Relaxed structures: BaZrO3

Biaxial strain was applied to BaZrO3 in the (110) plane. Positive strain is tensile. The atoms and the rest of the lattice relaxed, so that the only stress is the imposed one.

BaZrO3 (Pm-3m), -1.6% biaxial strain in the (110) plane, relaxed in PBE (VASP):
{"group": "Cmmm", "cell": {"a": 5.895, "b": 6.055, "c": 4.168}, "sites": [["Ba", "2a", 0, 0, 0], ["O", "2b", 0, 0.5, 0], ["O", "4f", 0.25, 0.25, 0.5], ["Zr", "2c", 0, 0.5, 0.5]]}

BaZrO3 (Pm-3m), -0.8% biaxial strain in the (110) plane, relaxed in PBE (VASP):
{"group": "Cmmm", "cell": {"a": 5.943, "b": 6.023, "c": 4.202}, "sites": [["Ba", "2a", 0, 0, 0], ["O", "2b", 0, 0.5, 0], ["O", "4f", 0.25, 0.25, 0.5], ["Zr", "2c", 0, 0.5, 0.5]]}

BaZrO3 (Pm-3m), +0.8% biaxial strain in the (110) plane, relaxed in PBE (VASP):
{"group": "Cmmm", "cell": {"a": 5.959, "b": 6.039, "c": 4.27}, "sites": [["Ba", "2a", 0, 0, 0], ["O", "2b", 0, 0.5, 0], ["O", "4f", 0.25, 0.25, 0.5], ["Zr", "2c", 0, 0.5, 0.5]]}

BaZrO3 (Pm-3m), +1.6% biaxial strain in the (110) plane, relaxed in PBE (VASP):
{"group": "Cmmm", "cell": {"a": 5.928, "b": 6.086, "c": 4.304}, "sites": [["Ba", "2a", 0, 0, 0], ["O", "2b", 0, 0.5, 0], ["O", "4f", 0.25, 0.25, 0.5], ["Zr", "2c", 0, 0.5, 0.5]]}

BaZrO3 (Pm-3m), +1.6% biaxial strain in the (110) plane, other dimensions held, relaxed in PBE (VASP):
{"group": "Cmmm", "cell": {"a": 5.991, "b": 6.086, "c": 4.304}, "sites": [["Ba", "2a", 0, 0, 0], ["O", "2b", 0, 0.5, 0], ["O", "4f", 0.25, 0.25, 0.5], ["Zr", "2c", 0, 0.5, 0.5]]}
